Relaxed structures from a DFT study of Ti on Ta's site in Ta3N5 (Cmcm)

They can include metastable forms and reference structures, such as a clean host or a free molecule. Learned potentials proposed many of the starting structures, and made any amorphous part.

A periodic cell (N100Ta59Ti, charge +2, atomic moments summing to 0.6 μB), relaxed in r2SCAN:
160
Lattice="5.8084 -5.1308 10.2984 5.8084 -5.1308 -10.2984 13.553 5.1308 0" pbc="T T T"
Ta 15.48 -1.358 -9.665
N 13.549 -1.965 -9.532
N 5.804 -4.891 -8.39
Ta 9.672 -3.087 -7.72
Ta 13.542 -3.11 -7.719
N 11.608 -2.412 -7.719
N 15.469 -2.423 -7.719
N 5.808 -4.894 -7.055
N 9.682 -4.634 -6.377
N 13.551 -4.645 -6.373
N 15.488 0.504 -6.368
N 9.68 -1.962 -5.897
N 13.549 -1.965 -5.907
N 17.407 -1.969 -5.93
N 21.32 -1.969 -5.931
Ta 9.691 -6.486 -5.782
N 5.804 -2.124 -5.834
Ta 19.36 -1.483 -5.772
Ta 7.744 -1.394 -5.781
Ta 11.622 -1.356 -5.763
Ta 15.48 -1.357 -5.773
Ta 13.56 -3.753 -4.535
Ta 17.411 -3.767 -4.535
Ta 9.703 -3.747 -4.536
Ta 15.472 1.374 -4.523
N 7.777 -3.166 -4.36
N 15.492 -3.152 -4.389
N 11.629 -3.149 -4.383
N 19.363 -3.12 -4.438
Ta 5.81 -3.591 -4.31
N 3.835 -3.165 -4.346
N 13.549 2.015 -4.335
N 19.354 -0.407 -4.112
N 9.689 -5.602 -3.934
N 13.59 -5.605 -3.93
N 7.764 -0.487 -3.918
N 11.631 -0.473 -3.918
N 15.46 -0.476 -3.924
N 11.621 -7.794 -2.573
Ta 9.608 -7.101 -2.592
Ta 13.64 -7.112 -2.587
N 5.812 -2.666 -2.568
N 9.709 -2.681 -2.561
N 13.565 -2.703 -2.571
N 17.435 -2.671 -2.596
N 21.264 -2.65 -2.606
Ta 7.827 -1.984 -2.551
Ta 11.648 -2.006 -2.567
Ta 15.49 -2.005 -2.576
Ta 19.341 -1.949 -2.582
Ta 13.534 3.182 -2.558
Ta 3.804 -1.973 -2.547
N 11.628 2.461 -2.544
N 15.458 2.482 -2.534
N 19.356 -0.446 -1.262
N 9.67 -5.612 -1.222
N 13.573 -5.616 -1.222
N 17.441 -5.604 -1.222
N 21.271 -5.607 -1.216
N 3.881 -0.472 -1.206
N 7.784 -0.476 -1.21
N 11.64 -0.477 -1.221
N 15.487 -0.474 -1.225
Ta 11.618 -8.72 -0.834
N 9.643 -8.296 -0.793
N 13.586 -8.296 -0.779
N 3.881 -3.156 -0.761
N 7.754 -3.161 -0.761
N 11.629 -3.162 -0.758
N 15.5 -3.157 -0.764
N 19.357 -3.115 -0.805
N 9.683 1.979 -0.751
N 13.554 2.01 -0.703
Ta 9.696 -3.772 -0.604
Ta 13.56 -3.775 -0.613
Ta 17.428 -3.755 -0.621
Ta 21.28 -3.757 -0.617
Ta 5.82 -3.742 -0.574
Ta 7.751 1.377 -0.605
Ta 11.6 1.364 -0.606
Ta 15.511 1.363 -0.602
Ta 9.681 -6.527 0.64
Ta 13.552 -6.525 0.642
Ta 17.431 -6.487 0.623
Ta 3.883 -1.357 0.642
Ta 7.765 -1.365 0.634
Ta 11.626 -1.381 0.623
Ta 15.493 -1.381 0.619
Ta 19.36 -1.372 0.606
Ta 13.552 3.643 0.629
N 11.613 -7.255 0.693
N 21.296 -1.962 0.748
N 15.489 -7.091 0.757
N 5.823 -1.968 0.769
N 9.693 -1.983 0.77
N 13.563 -1.98 0.768
N 17.436 -1.966 0.759
N 11.599 3.161 0.789
N 15.511 3.162 0.791
N 9.724 -4.669 1.231
N 13.523 -4.666 1.229
N 5.816 -4.648 1.223
N 17.443 -4.633 1.224
N 21.295 -4.627 1.227
N 3.872 0.496 1.237
N 7.744 0.485 1.234
N 11.59 0.472 1.224
N 15.52 0.472 1.225
Ti 11.615 -8.123 2.579
N 9.678 -7.487 2.579
N 13.548 -7.493 2.579
Ta 5.823 -3.111 2.58
Ta 9.697 -3.129 2.579
Ta 13.555 -3.129 2.579
Ta 17.432 -3.106 2.579
Ta 21.302 -3.086 2.579
N 3.898 -2.425 2.579
N 7.759 -2.438 2.579
N 11.628 -2.437 2.579
N 15.5 -2.437 2.579
N 19.371 -2.392 2.579
Ta 11.589 1.991 2.579
Ta 15.513 1.992 2.579
N 13.555 2.574 2.579
N 9.72 -4.669 3.928
N 13.525 -4.666 3.929
N 5.816 -4.648 3.936
N 17.442 -4.633 3.934
N 11.591 0.472 3.934
N 15.521 0.472 3.933
N 5.823 -1.969 4.39
N 9.692 -1.982 4.388
N 13.562 -1.98 4.389
N 17.435 -1.967 4.399
N 21.294 -1.963 4.409
Ta 9.678 -6.527 4.519
Ta 7.764 -1.365 4.525
Ta 11.625 -1.381 4.536
Ta 15.492 -1.381 4.539
Ta 19.359 -1.369 4.554
Ta 5.821 -3.74 5.735
Ta 9.696 -3.773 5.762
Ta 13.561 -3.776 5.771
Ta 17.428 -3.755 5.779
Ta 15.51 1.364 5.759
N 3.88 -3.154 5.92
N 7.755 -3.159 5.92
N 11.629 -3.162 5.915
N 15.5 -3.156 5.922
N 9.669 -5.612 6.381
N 11.641 -0.477 6.38
N 15.487 -0.474 6.383
N 19.356 -0.446 6.42
N 9.711 -2.683 7.72
N 13.566 -2.704 7.729
Ta 11.65 -2.006 7.726
Ta 15.491 -2.005 7.735
N 19.353 -0.406 9.27
N 11.629 -3.149 9.543
Ta 9.703 -3.748 9.695

A periodic cell (N50Ta29Ti, charge +3), relaxed in HSE06:
80
Lattice="0 -10.2616 0 0 0 10.2984 -9.6807 -5.1308 0" pbc="T T T"
Ta -7.728 -11.664 0.631
Ta -3.875 -11.629 0.631
Ta -9.676 -6.744 0.568
Ta -5.797 -6.499 0.625
Ta -1.946 -6.533 0.637
N -0.001 -7.27 0.676
N -5.813 -12.24 0.755
N -7.726 -7.104 0.8
N -3.868 -7.116 0.755
N -1.952 -1.975 0.796
N -7.756 -9.799 1.204
N -3.866 -9.774 1.22
N -1.925 -4.666 1.203
N -5.82 -4.643 1.218
N -0.002 -9.987 1.962
N -7.759 -12.615 2.573
Ta -7.721 -8.29 2.572
Ta -3.877 -8.234 2.573
Ti -0.002 -8.051 2.573
N -5.787 -7.577 2.573
N -1.924 -7.462 2.573
Ta -1.973 -3.16 2.571
Ta -5.821 -3.105 2.573
N -0.001 -2.537 2.572
N -3.895 -2.449 2.572
N 0.001 -9.99 3.178
N -7.749 -9.799 3.945
N -3.857 -9.773 3.926
N -1.923 -4.666 3.945
N -5.818 -4.643 3.93
N -7.727 -7.105 4.346
N -1.952 -1.976 4.35
N -5.812 -12.242 4.389
N -3.87 -7.118 4.39
Ta -7.73 -11.665 4.518
Ta -3.875 -11.628 4.518
N -0.002 -7.27 4.47
Ta -5.8 -6.498 4.525
Ta -1.948 -6.533 4.511
Ta -9.677 -6.743 4.575
Ta -3.897 -8.892 5.749
Ta -7.714 -8.916 5.762
Ta -5.783 -3.761 5.751
Ta -1.972 -3.782 5.761
N -5.827 -8.281 5.922
N -9.677 -8.233 5.888
N -3.852 -3.152 5.919
N -7.711 -13.414 5.953
Ta -0.002 -8.704 5.978
N -1.965 -8.282 5.952
N -9.68 -5.528 6.178
N -7.723 -10.735 6.368
N -3.87 -10.737 6.353
N -5.806 -5.605 6.356
N -1.973 -5.603 6.367
N -5.743 -12.9 7.723
Ta -7.576 -12.219 7.724
Ta -3.809 -12.223 7.725
N -7.805 -7.757 7.724
N -3.929 -7.777 7.724
N 0.001 -7.767 7.722
Ta -5.851 -7.098 7.723
Ta -2.09 -7.082 7.722
Ta -9.669 -6.984 7.722
N -1.869 -2.625 7.723
N -7.711 -10.735 9.075
N -3.861 -10.736 9.093
N -5.804 -5.605 9.09
N -1.969 -5.604 9.075
N -9.68 -5.527 9.263
N -7.712 -13.414 9.493
Ta -0.005 -8.703 9.465
N -5.829 -8.282 9.526
N -1.966 -8.283 9.496
N -3.852 -3.153 9.528
N -9.678 -8.236 9.557
Ta -7.715 -8.916 9.682
Ta -3.9 -8.89 9.694
Ta -5.785 -3.761 9.692
Ta -1.974 -3.783 9.682

A periodic cell (N50Ta29Ti, charge +2, net moment 1 μB), relaxed in HSE06:
80
Lattice="0 -10.2616 0 0 0 10.2984 -9.6807 -5.1308 0" pbc="T T T"
Ta -7.733 -11.674 0.64
Ta -3.865 -11.633 0.629
Ta -9.674 -6.629 0.624
Ta -5.806 -6.5 0.623
Ta -1.941 -6.541 0.644
N -0.002 -7.28 0.691
N -5.807 -12.24 0.754
N -7.734 -7.119 0.791
N -3.873 -7.112 0.752
N -1.943 -1.99 0.788
N -7.768 -9.806 1.206
N -3.869 -9.776 1.218
N -1.915 -4.672 1.207
N -5.817 -4.644 1.219
N -0.003 -10.01 1.916
N -7.748 -12.622 2.573
Ta -7.733 -8.293 2.571
Ta -3.873 -8.238 2.572
Ti -0.005 -8.139 2.573
N -5.792 -7.576 2.571
N -1.935 -7.478 2.572
Ta -1.962 -3.161 2.572
Ta -5.824 -3.109 2.575
N -0.001 -2.542 2.573
N -3.889 -2.444 2.573
N -9.679 -15.146 3.232
N -7.761 -9.804 3.938
N -3.862 -9.776 3.928
N -1.911 -4.672 3.94
N -5.814 -4.646 3.934
N -5.809 -12.239 4.391
N -7.736 -7.124 4.354
N -3.873 -7.114 4.391
N -1.945 -1.991 4.357
Ta -7.735 -11.67 4.511
Ta -3.867 -11.632 4.521
N -0.001 -7.278 4.455
Ta -9.678 -6.627 4.519
Ta -5.809 -6.505 4.525
Ta -1.942 -6.539 4.505
Ta -3.9 -8.891 5.749
Ta -7.741 -8.904 5.753
Ta -5.782 -3.758 5.753
Ta -1.944 -3.768 5.753
N -5.831 -8.285 5.923
N -9.677 -8.207 5.895
N -3.847 -3.152 5.921
N -7.709 -13.41 5.952
Ta -0.003 -8.708 5.962
N -1.968 -8.278 5.951
N 0 -0.387 6.188
N -7.738 -10.734 6.364
N -3.865 -10.737 6.356
N -5.812 -5.605 6.355
N -1.954 -5.6 6.362
N -5.748 -12.898 7.726
Ta -7.587 -12.208 7.726
Ta -3.808 -12.232 7.725
N -7.797 -7.768 7.722
N -3.925 -7.774 7.724
N 0 -7.775 7.722
Ta -5.85 -7.107 7.721
Ta -2.079 -7.073 7.723
Ta -9.669 -7.022 7.72
N -1.878 -2.635 7.723
N -7.727 -10.73 9.081
N -3.857 -10.736 9.09
N -5.809 -5.608 9.085
N -1.95 -5.6 9.08
N -9.68 -5.517 9.254
N -7.709 -13.411 9.496
Ta -0.004 -8.707 9.479
N -5.832 -8.283 9.524
N -1.968 -8.278 9.496
N -3.849 -3.154 9.528
N -9.679 -8.207 9.55
Ta -7.742 -8.9 9.691
Ta -3.902 -8.889 9.693
Ta -5.783 -3.763 9.692
Ta -1.948 -3.769 9.691

A periodic cell (N50Ta29Ti, charge +1), relaxed in HSE06:
80
Lattice="0 -10.2616 0 0 0 10.2984 -9.6807 -5.1308 0" pbc="T T T"
Ta -7.731 -11.67 0.645
Ta -3.854 -11.636 0.631
Ta -5.818 -6.504 0.626
Ta -1.943 -6.538 0.646
N -0.002 -7.273 0.704
Ta -9.675 -6.519 0.668
N -5.806 -12.24 0.754
N -7.741 -7.13 0.787
N -3.876 -7.112 0.753
N -1.94 -2.002 0.783
N -7.771 -9.808 1.21
N -3.871 -9.777 1.22
N -1.909 -4.676 1.21
N -5.816 -4.646 1.218
N -0.008 -10.011 1.833
N -7.749 -12.626 2.572
Ta -7.748 -8.288 2.574
Ta -3.873 -8.239 2.574
Ti -0.013 -8.18 2.57
N -5.792 -7.574 2.574
N -1.936 -7.492 2.572
Ta -1.948 -3.156 2.574
Ta -5.826 -3.108 2.574
N -0.003 -2.57 2.572
N -3.892 -2.438 2.573
N -0.001 -10.032 3.264
N -7.765 -9.809 3.937
N -3.863 -9.777 3.93
N -1.911 -4.677 3.936
N -5.813 -4.646 3.932
N -5.809 -12.241 4.392
N -0.003 -7.287 4.445
N -7.741 -7.129 4.358
N -3.875 -7.112 4.393
N -1.94 -2 4.36
Ta -7.735 -11.671 4.507
Ta -3.855 -11.635 4.52
Ta -9.677 -6.503 4.458
Ta -5.821 -6.504 4.524
Ta -1.944 -6.538 4.506
Ta -1.923 -3.756 5.75
Ta -7.761 -8.89 5.75
Ta -3.9 -8.889 5.752
Ta -5.78 -3.759 5.755
N -5.829 -8.283 5.923
N -9.678 -8.22 5.919
N -3.848 -3.152 5.918
N -7.71 -13.414 5.953
Ta 0 -8.712 5.955
N -1.964 -8.281 5.956
N 0 -0.388 6.195
N -7.747 -10.735 6.359
N -3.866 -10.736 6.357
N -5.81 -5.606 6.359
N -1.937 -5.604 6.359
N -9.678 -12.918 7.731
N -5.756 -12.903 7.725
Ta -7.6 -12.202 7.728
Ta -3.812 -12.239 7.724
N -7.781 -7.773 7.721
N -3.916 -7.778 7.726
Ta -9.667 -7.057 7.717
Ta -5.843 -7.113 7.723
Ta -2.063 -7.072 7.727
N -1.892 -2.642 7.722
N -7.731 -10.733 9.083
N -3.857 -10.736 9.088
N -5.808 -5.606 9.087
N -1.949 -5.602 9.084
N 0.001 -0.389 9.238
N -7.712 -13.414 9.5
Ta -0.002 -8.716 9.507
N -5.83 -8.284 9.526
N -1.964 -8.282 9.498
N -9.678 -8.221 9.524
N -3.849 -3.152 9.529
Ta -7.76 -8.89 9.697
Ta -3.903 -8.889 9.693
Ta -5.782 -3.76 9.692
Ta -1.928 -3.756 9.696

A periodic cell (N50Ta29Ti, net moment 1 μB), relaxed in HSE06:
80
Lattice="0 -10.2616 0 0 0 10.2984 -9.6807 -5.1308 0" pbc="T T T"
Ta -7.74 -11.664 0.649
Ta -3.856 -11.635 0.629
Ta -9.676 -6.478 0.638
Ta -5.818 -6.504 0.625
Ta -1.935 -6.532 0.648
N -0.001 -7.246 0.721
N -5.807 -12.238 0.754
N -7.74 -7.117 0.774
N -3.875 -7.11 0.753
N -1.94 -1.992 0.771
N -7.769 -9.799 1.214
N -3.876 -9.775 1.22
N -1.913 -4.669 1.216
N -5.812 -4.644 1.218
N -9.678 -15.13 1.816
N -7.741 -12.625 2.571
Ta -7.776 -8.26 2.572
Ta -3.877 -8.232 2.574
Ti -0.016 -8.181 2.569
N -5.798 -7.564 2.574
N -1.942 -7.496 2.572
Ta -5.824 -3.101 2.573
Ta -1.922 -3.13 2.58
N -0.004 -2.538 2.574
N -3.885 -2.426 2.572
N -0.007 -10.016 3.281
N -7.766 -9.8 3.932
N -3.869 -9.775 3.93
N -1.911 -4.669 3.934
N -5.81 -4.643 3.931
N -5.81 -12.24 4.391
N -0.002 -7.256 4.426
N -7.741 -7.113 4.369
N -3.875 -7.109 4.391
N -1.943 -1.988 4.374
Ta -7.746 -11.664 4.501
Ta -3.859 -11.634 4.522
Ta -9.678 -6.458 4.5
Ta -5.822 -6.503 4.523
Ta -1.937 -6.533 4.504
Ta -7.763 -8.889 5.748
Ta -3.893 -8.888 5.753
Ta -5.786 -3.756 5.753
Ta -1.92 -3.755 5.754
N -7.719 -13.417 5.942
Ta 0 -8.761 5.914
N -9.677 -8.254 5.909
N -5.821 -8.282 5.919
N -1.956 -8.284 5.941
N -3.856 -3.151 5.916
N -0.001 -0.407 6.293
N -7.749 -10.739 6.359
N -3.869 -10.734 6.362
N -5.806 -5.604 6.361
N -1.936 -5.609 6.36
N -9.678 -12.964 7.728
N -5.771 -12.913 7.725
Ta -7.627 -12.217 7.726
Ta -3.822 -12.249 7.725
N -7.759 -7.792 7.724
N -3.901 -7.788 7.724
Ta -9.665 -7.1 7.719
Ta -5.831 -7.12 7.723
Ta -2.033 -7.086 7.727
N -1.913 -2.666 7.721
N -7.737 -10.737 9.08
N -3.857 -10.735 9.085
N -5.804 -5.605 9.085
N -1.944 -5.608 9.083
N -9.666 -5.539 9.154
N -7.72 -13.414 9.512
Ta -0.004 -8.762 9.539
N -9.678 -8.257 9.531
N -5.821 -8.284 9.529
N -1.956 -8.288 9.51
N -3.856 -3.152 9.531
Ta -7.763 -8.891 9.693
Ta -3.897 -8.889 9.694
Ta -5.789 -3.756 9.69
Ta -1.924 -3.755 9.701

A periodic cell (N50Ta29Ti, charge -1), relaxed in HSE06:
80
Lattice="0 -10.2616 0 0 0 10.2984 -9.6807 -5.1308 0" pbc="T T T"
Ta -7.753 -11.649 0.643
Ta -3.866 -11.635 0.616
Ta -9.678 -6.476 0.63
Ta -5.805 -6.505 0.619
Ta -1.916 -6.521 0.648
N -9.679 -12.237 0.774
N -5.805 -12.245 0.761
N -7.746 -7.108 0.762
N -3.876 -7.114 0.758
N -1.935 -1.973 0.764
N -7.748 -9.782 1.22
N -3.873 -9.783 1.217
N -0.002 -9.771 1.228
N -5.815 -4.652 1.217
N -1.939 -4.65 1.218
N -7.744 -12.683 2.573
Ta -7.756 -8.248 2.57
Ta -3.868 -8.246 2.571
Ti -0.014 -8.233 2.576
N -5.81 -7.562 2.571
N -1.941 -7.552 2.57
Ta -5.833 -3.115 2.571
Ta -1.948 -3.118 2.57
N -3.875 -2.434 2.571
N -0.002 -2.442 2.571
N -9.68 -14.904 3.921
N -7.741 -9.781 3.929
N -3.868 -9.782 3.929
N -5.809 -4.651 3.931
N -1.936 -4.65 3.927
N -5.807 -12.244 4.382
N -7.747 -7.105 4.377
N -3.877 -7.114 4.383
N -0.003 -7.108 4.364
N -1.937 -1.975 4.379
Ta -7.757 -11.649 4.5
Ta -3.87 -11.634 4.531
Ta -5.81 -6.504 4.528
Ta -1.922 -6.516 4.505
Ta 0.001 -1.348 4.522
Ta -0.001 -8.885 5.721
Ta -7.749 -8.902 5.759
Ta -3.871 -8.888 5.762
Ta -5.808 -3.759 5.763
Ta -1.929 -3.769 5.759
N -7.74 -13.411 5.906
N -9.676 -8.285 5.916
N -5.808 -8.286 5.915
N -1.934 -8.281 5.908
N -3.865 -3.155 5.914
N -7.753 -10.746 6.359
N -3.872 -10.743 6.364
N -9.679 -5.604 6.361
N -5.809 -5.612 6.364
N -1.927 -5.616 6.358
N -5.804 -12.959 7.722
N -9.675 -12.94 7.723
Ta -7.741 -12.27 7.721
Ta -3.857 -12.276 7.724
N -7.74 -7.821 7.724
N -3.866 -7.828 7.723
Ta -9.666 -7.134 7.726
Ta -5.795 -7.145 7.724
Ta -1.91 -7.14 7.726
N -1.929 -2.69 7.721
N -7.743 -10.748 9.084
N -3.867 -10.743 9.077
N -9.674 -5.606 9.083
N -5.801 -5.613 9.078
N -1.924 -5.616 9.082
N -7.74 -13.414 9.538
N -9.678 -8.29 9.527
N -5.808 -8.287 9.531
N -1.934 -8.28 9.539
N -3.866 -3.156 9.531
Ta -7.752 -8.899 9.682
Ta -3.873 -8.887 9.68
Ta 0 -8.884 9.721
Ta -5.81 -3.758 9.68
Ta -1.931 -3.772 9.681

A periodic cell (N50Ta29Ti, charge -2, net moment 1 μB), relaxed in HSE06:
80
Lattice="0 -10.2616 0 0 0 10.2984 -9.6807 -5.1308 0" pbc="T T T"
Ta -3.862 -11.637 0.607
Ta -9.677 -6.482 0.606
Ta -5.808 -6.504 0.612
N -5.787 -12.253 0.736
N -9.68 -12.215 0.711
Ta -7.758 -11.663 0.65
N -3.892 -7.125 0.729
Ta -1.912 -6.533 0.652
N -7.745 -7.115 0.756
N -1.931 -1.978 0.761
N -9.676 -14.923 1.188
N -7.746 -9.786 1.215
N -3.869 -9.782 1.213
N -1.938 -4.654 1.214
N -5.812 -4.65 1.213
N -7.686 -12.624 2.567
Ta -7.757 -8.247 2.567
Ta -3.87 -8.234 2.567
Ti -0.004 -8.242 2.564
N -9.679 -7.58 2.568
N -5.814 -7.547 2.567
N -1.999 -7.492 2.567
Ta -5.822 -3.096 2.566
Ta -1.939 -3.114 2.567
N -3.864 -2.421 2.567
N -9.68 -14.924 3.947
N -7.741 -9.786 3.922
N -3.868 -9.782 3.923
N -1.936 -4.654 3.924
N -5.811 -4.65 3.924
N -5.787 -12.253 4.396
N -7.745 -7.115 4.377
N -3.893 -7.125 4.404
N 0 -7.084 4.418
N -1.932 -1.979 4.374
Ta -7.76 -11.663 4.489
Ta -3.864 -11.636 4.531
Ta -9.679 -6.482 4.533
Ta -5.811 -6.503 4.526
Ta -1.914 -6.533 4.485
Ta -9.678 -14.029 5.717
Ta -7.748 -8.913 5.752
Ta -3.872 -8.885 5.754
Ta -5.805 -3.759 5.754
Ta -1.932 -3.784 5.754
N -7.737 -13.42 5.903
N -9.676 -8.31 5.918
N -5.81 -8.292 5.917
N -1.934 -8.289 5.905
N -3.862 -3.161 5.914
N -7.724 -10.749 6.359
N -3.864 -10.745 6.361
N -9.677 -5.62 6.373
N -5.809 -5.614 6.361
N -1.953 -5.618 6.358
N -5.799 -12.962 7.718
N -9.674 -12.925 7.717
Ta -7.736 -12.271 7.717
Ta -3.849 -12.281 7.718
N -7.739 -7.824 7.719
N -3.87 -7.835 7.718
Ta -9.666 -7.153 7.719
Ta -5.801 -7.153 7.718
Ta -1.91 -7.143 7.717
N -1.931 -2.691 7.718
N -7.719 -10.75 9.073
N -3.861 -10.746 9.071
N -9.677 -5.619 9.064
N -5.808 -5.614 9.072
N -1.948 -5.619 9.072
N -7.737 -13.421 9.531
N -9.677 -8.313 9.519
N -5.811 -8.293 9.52
N -1.936 -8.289 9.53
N -3.861 -3.162 9.523
Ta -7.75 -8.914 9.679
Ta -3.875 -8.886 9.677
Ta 0 -8.893 9.713
Ta -5.807 -3.757 9.677
Ta -1.933 -3.786 9.68

A periodic cell (N50Ta29Ti, charge +3), relaxed in DD-RSH-CAM:
80
Lattice="0 -10.2616 0 0 0 10.2984 -9.6807 -5.1308 0" pbc="T T T"
Ta -7.726 -11.666 0.633
Ta -3.874 -11.629 0.633
Ta -9.676 -6.745 0.57
Ta -5.798 -6.5 0.626
Ta -1.947 -6.536 0.64
N -0.001 -7.276 0.68
N -5.812 -12.241 0.757
N -7.726 -7.105 0.803
N -3.868 -7.118 0.756
N -1.952 -1.976 0.798
N -7.757 -9.801 1.204
N -3.868 -9.775 1.22
N -1.924 -4.668 1.203
N -5.819 -4.644 1.217
N -0.003 -9.983 1.964
N -7.759 -12.621 2.572
Ta -7.721 -8.291 2.572
Ta -3.878 -8.238 2.573
Ti -0.002 -8.056 2.573
N -5.787 -7.579 2.573
N -1.924 -7.466 2.573
Ta -1.975 -3.162 2.571
Ta -5.822 -3.109 2.573
N -3.896 -2.452 2.572
N -0.002 -2.536 2.572
N 0 -9.987 3.176
N -7.749 -9.801 3.945
N -3.858 -9.774 3.927
N -1.921 -4.668 3.945
N -5.816 -4.644 3.931
N -7.726 -7.106 4.344
N -1.953 -1.977 4.347
N -5.812 -12.242 4.387
N -3.87 -7.119 4.388
Ta -7.729 -11.667 4.516
Ta -3.874 -11.628 4.517
N -0.002 -7.276 4.465
Ta -5.801 -6.498 4.524
Ta -1.949 -6.535 4.508
Ta -9.677 -6.744 4.573
Ta -3.898 -8.891 5.749
Ta -7.715 -8.917 5.761
Ta -5.783 -3.76 5.752
Ta -1.971 -3.783 5.761
N -5.828 -8.28 5.924
N -9.677 -8.231 5.886
N -3.85 -3.151 5.92
N -7.709 -13.412 5.955
Ta -0.002 -8.702 5.98
N -1.966 -8.28 5.953
N -9.679 -5.525 6.173
N -7.723 -10.735 6.367
N -3.869 -10.735 6.352
N -5.807 -5.604 6.356
N -1.976 -5.603 6.367
N -5.74 -12.895 7.723
Ta -7.572 -12.216 7.724
Ta -3.806 -12.218 7.725
N -7.808 -7.753 7.724
N -3.931 -7.773 7.724
N 0.001 -7.765 7.722
Ta -5.852 -7.095 7.724
Ta -2.092 -7.079 7.722
Ta -9.668 -6.98 7.722
N -1.866 -2.622 7.723
N -7.71 -10.734 9.075
N -3.858 -10.735 9.093
N -5.804 -5.604 9.091
N -1.971 -5.603 9.076
N -9.679 -5.524 9.267
N -7.71 -13.413 9.492
Ta -0.005 -8.701 9.463
N -5.83 -8.281 9.524
N -1.968 -8.281 9.495
N -3.851 -3.153 9.527
N -9.678 -8.233 9.559
Ta -7.716 -8.917 9.683
Ta -3.901 -8.889 9.693
Ta -5.784 -3.76 9.691
Ta -1.974 -3.784 9.682

A periodic cell (N50Ta29Ti, charge +2, net moment 1 μB), relaxed in DD-RSH-CAM:
80
Lattice="0 -10.2616 0 0 0 10.2984 -9.6807 -5.1308 0" pbc="T T T"
Ta -7.731 -11.676 0.641
Ta -3.863 -11.634 0.631
Ta -9.674 -6.628 0.625
Ta -5.807 -6.5 0.624
Ta -1.942 -6.543 0.646
N -0.002 -7.286 0.695
N -5.807 -12.241 0.756
N -7.734 -7.121 0.794
N -3.873 -7.113 0.754
N -1.943 -1.991 0.79
N -7.768 -9.809 1.206
N -3.871 -9.777 1.217
N -1.914 -4.674 1.207
N -5.816 -4.645 1.218
N -0.004 -10.01 1.917
N -7.749 -12.629 2.573
Ta -7.734 -8.295 2.571
Ta -3.874 -8.242 2.572
Ti -0.005 -8.144 2.573
N -5.793 -7.578 2.571
N -1.934 -7.483 2.572
Ta -1.962 -3.163 2.572
Ta -5.825 -3.112 2.575
N -0.002 -2.544 2.573
N -3.889 -2.446 2.572
N -9.679 -15.146 3.231
N -7.761 -9.806 3.938
N -3.863 -9.777 3.929
N -1.91 -4.674 3.94
N -5.813 -4.647 3.935
N -5.808 -12.239 4.389
N -7.736 -7.125 4.352
N -3.874 -7.115 4.389
N -1.945 -1.993 4.354
Ta -7.733 -11.671 4.509
Ta -3.866 -11.633 4.519
N -0.002 -7.285 4.45
Ta -9.678 -6.625 4.517
Ta -5.81 -6.505 4.524
Ta -1.943 -6.542 4.502
Ta -3.901 -8.89 5.75
Ta -7.742 -8.904 5.753
Ta -5.781 -3.757 5.754
Ta -1.944 -3.768 5.752
N -5.832 -8.283 5.925
N -9.677 -8.205 5.894
N -3.846 -3.151 5.922
N -7.707 -13.408 5.954
Ta -0.003 -8.705 5.964
N -1.97 -8.276 5.953
N 0.001 -0.384 6.185
N -7.739 -10.733 6.363
N -3.864 -10.735 6.355
N -5.813 -5.604 6.355
N -1.956 -5.599 6.361
N -5.746 -12.893 7.726
Ta -7.583 -12.205 7.726
Ta -3.805 -12.228 7.725
N -7.799 -7.764 7.722
N -3.926 -7.77 7.724
N 0 -7.773 7.722
Ta -5.851 -7.104 7.721
Ta -2.082 -7.069 7.723
Ta -9.668 -7.019 7.72
N -1.875 -2.631 7.723
N -7.726 -10.729 9.082
N -3.855 -10.734 9.091
N -5.809 -5.606 9.086
N -1.952 -5.599 9.08
N -9.68 -5.513 9.258
N -7.707 -13.41 9.494
Ta -0.004 -8.704 9.477
N -5.833 -8.281 9.523
N -1.969 -8.277 9.495
N -3.848 -3.153 9.527
N -9.679 -8.204 9.551
Ta -7.743 -8.9 9.692
Ta -3.903 -8.888 9.692
Ta -5.783 -3.763 9.691
Ta -1.947 -3.769 9.691

A periodic cell (N50Ta29Ti, charge +1), relaxed in DD-RSH-CAM:
80
Lattice="0 -10.2616 0 0 0 10.2984 -9.6807 -5.1308 0" pbc="T T T"
Ta -7.729 -11.672 0.647
Ta -3.853 -11.636 0.633
Ta -5.818 -6.505 0.627
Ta -1.944 -6.54 0.648
N -0.003 -7.279 0.709
Ta -9.675 -6.517 0.671
N -5.806 -12.241 0.756
N -7.741 -7.131 0.789
N -3.876 -7.113 0.754
N -1.939 -2.004 0.784
N -7.771 -9.81 1.21
N -3.871 -9.778 1.219
N -1.91 -4.678 1.21
N -5.816 -4.648 1.218
N -0.01 -10.009 1.835
N -7.751 -12.632 2.572
Ta -7.749 -8.291 2.575
Ta -3.874 -8.242 2.573
Ti -0.013 -8.182 2.569
N -5.792 -7.575 2.574
N -1.934 -7.498 2.572
Ta -1.948 -3.159 2.574
Ta -5.826 -3.111 2.574
N -0.003 -2.573 2.573
N -3.892 -2.44 2.572
N -0.001 -10.03 3.263
N -7.764 -9.811 3.937
N -3.863 -9.778 3.93
N -1.911 -4.679 3.936
N -5.812 -4.647 3.933
N -5.808 -12.242 4.389
N -0.003 -7.292 4.44
N -7.741 -7.131 4.356
N -3.875 -7.114 4.391
N -1.94 -2.002 4.358
Ta -7.734 -11.673 4.505
Ta -3.854 -11.636 4.518
Ta -9.676 -6.501 4.457
Ta -5.821 -6.504 4.523
Ta -1.945 -6.539 4.505
Ta -1.922 -3.756 5.75
Ta -7.762 -8.89 5.751
Ta -3.901 -8.889 5.752
Ta -5.78 -3.759 5.755
N -5.829 -8.282 5.924
N -9.677 -8.218 5.92
N -3.847 -3.15 5.92
N -7.708 -13.413 5.954
Ta 0 -8.709 5.957
N -1.965 -8.28 5.957
N 0 -0.385 6.192
N -7.747 -10.735 6.358
N -3.866 -10.735 6.357
N -5.81 -5.605 6.359
N -1.939 -5.603 6.357
N -9.678 -12.916 7.73
N -5.754 -12.899 7.725
Ta -7.596 -12.199 7.728
Ta -3.809 -12.235 7.724
N -7.782 -7.769 7.722
N -3.918 -7.775 7.726
Ta -9.666 -7.054 7.718
Ta -5.844 -7.11 7.723
Ta -2.066 -7.068 7.727
N -1.89 -2.639 7.722
N -7.73 -10.732 9.084
N -3.857 -10.735 9.088
N -5.808 -5.605 9.088
N -1.95 -5.601 9.084
N 0.001 -0.386 9.242
N -7.71 -13.412 9.499
Ta -0.002 -8.713 9.502
N -5.831 -8.283 9.524
N -1.965 -8.28 9.496
N -9.678 -8.219 9.523
N -3.848 -3.151 9.528
Ta -7.762 -8.89 9.697
Ta -3.904 -8.889 9.692
Ta -5.782 -3.76 9.691
Ta -1.927 -3.756 9.696
